Magnetic moments of TmCr2Rh2 (Fddd)

The starting structure is that of SrRh2Ga2 (Fddd), with Sr replaced by Tm, and Ga replaced by Cr.

VASP relaxed the atoms and the lattice in PBE, with PBE PAW potentials (Cr_pv, Rh_pv, Tm_3), a 520 eV cutoff, Gaussian smearing of 0.1 eV and 6×6×6 k-points along the computed cell's own vectors. The spins are collinear and spin–orbit coupling is left out, so no moment has an orbital part. An atom's moment is the part within a sphere round it, so the atoms' moments needn't add up to the cell's. In a test, such moments on V to Ni lay typically 0.2 to 0.4 μB from measured ordered moments. In a test, a search of spin orders like the one below ended with antiparallel spins for three in four known antiferromagnets, and with parallel ones for seven in eight ferromagnets.

Computing times, on virtual CPUs of a shared Intel Xeon server
Method | k-points | Work | Runs | Total CPU time
PBE (VASP) | 6×6×6 | 1 cell of 10 atoms, relaxed | 10 | 7 h
A total includes any relaxation, mostly from another method's geometry, and further runs for band edges, spin states, other properties or references, whose cells and meshes can differ.

A machine-learned potential finds that the relaxed structure, once disturbed, distorts and gains about 41 meV per atom or more. The atoms moved far, or the cell changed much in shape, as it relaxed. So its bonds may not be those of the starting structure. The 4f electrons of Tm are frozen in the core, as in Tm³⁺, so no computed moment includes theirs. By Hund's rules the free ion has 7 μB, from spin and orbit together, and a crystal's field can lower that. The PBE formation energy is against the pure elements, each relaxed by the same method, and has no fitted corrections. In a test on known compounds, such values lay typically 0.05 eV per atom from measured enthalpies, and over 0.18 in one case of ten. It doesn't show whether the crystal is stable against other compounds.

The crystal is orthorhombic (Fddd). Its 10-atom cell in POSCAR format:
TmCr2Rh2
1.0
0 5.135 6.9959
2.4817 0 6.9959
2.4817 5.135 0
Cr Rh Tm
4 4 2
Direct
0.7982 0.2018 0.7982
0.2018 0.7982 0.2018
0.4518 0.0482 0.4518
0.0482 0.4518 0.0482
0.1025 0.1025 0.8975
0.8975 0.8975 0.1025
0.1475 0.1475 0.3525
0.3525 0.3525 0.1475
0.5 0.5 0.5
0.75 0.75 0.75

Spin moments in μB, without the 4f electrons of Tm, in the same order of atoms:
PBE: 2.57 −2.57 −2.57 2.57 0.00 0.00 0.00 0.00 0.00 0.00

Net spin moment of the 10-atom cell, without the 4f electrons of Tm: PBE gives 0.00 μB
Formation energy: PBE gives −0.010 eV/atom
Volume: PBE gives 17.83 Å³ per atom

In PBE the state given has antiparallel spins that cancel, and no gap or one of under 0.1 eV. Its spins started with sizes of 3 μB on Cr. The crystal was first relaxed from a start with parallel spins, and two other patterns of signs were then tried at that geometry. The lower lay 170 meV per atom of Cr below the first state, so it was relaxed in its turn and is the one given. The first had parallel spins, with a net moment of 5.06 μB for this cell. An order that wasn't tried may lie lower. The relaxation kept the symmetry of the atoms and their starting spins. Any distortions of under 0.02 Å were then averaged out.